Crystal record: WPtTe4 (Cm)

WPtTe4 was modelled from WMoTe4 (Cm; itself made from MoS2 by substitution) by replacing Mo by Pt.

Structure relaxed by rev-vdW-DF2 in the program VASP.

Computing times, on virtual CPUs of a shared server
Method | k-points | One run
rev-vdW-DF2 (VASP) | 10×6×10 | 2.3 min on 12 CPUs
r2SCAN (VASP) | 10×6×10 | 5.9 min on 8 CPUs
One run is the wall time to compute the 6-atom cell from scratch, at fixed geometry with those k-points, plus any analysis of its bands, orbitals and charges, which differs between methods.

An atom moved by 0.8 Å as the cell relaxed, so its bonds may not be those that it was built with. The cell's proportions changed by 23% as it relaxed.

data_WPtTe4
_symmetry_space_group_name_H-M 'Cm'
_symmetry_Int_Tables_number 8
_cell_length_a 13.056
_cell_length_b 3.774
_cell_length_c 6.381
_cell_angle_alpha 90
_cell_angle_beta 91.08
_cell_angle_gamma 90
loop_
_atom_site_label
_atom_site_fract_x
_atom_site_fract_y
_atom_site_fract_z
Pt1 0.9688 0 0.1074
Te1 0.9071 0 0.6964
Te2 0.1597 0 0.5879
Te3 0.338 0 0.2309
Te4 0.6092 0 0.0831
W1 0.5192 0 0.4603

Property | rev-vdW-DF2
Formation energy (eV/atom) | −0.079
Volume per atom (Å³) | 26.19

It has no band gap in rev-vdW-DF2.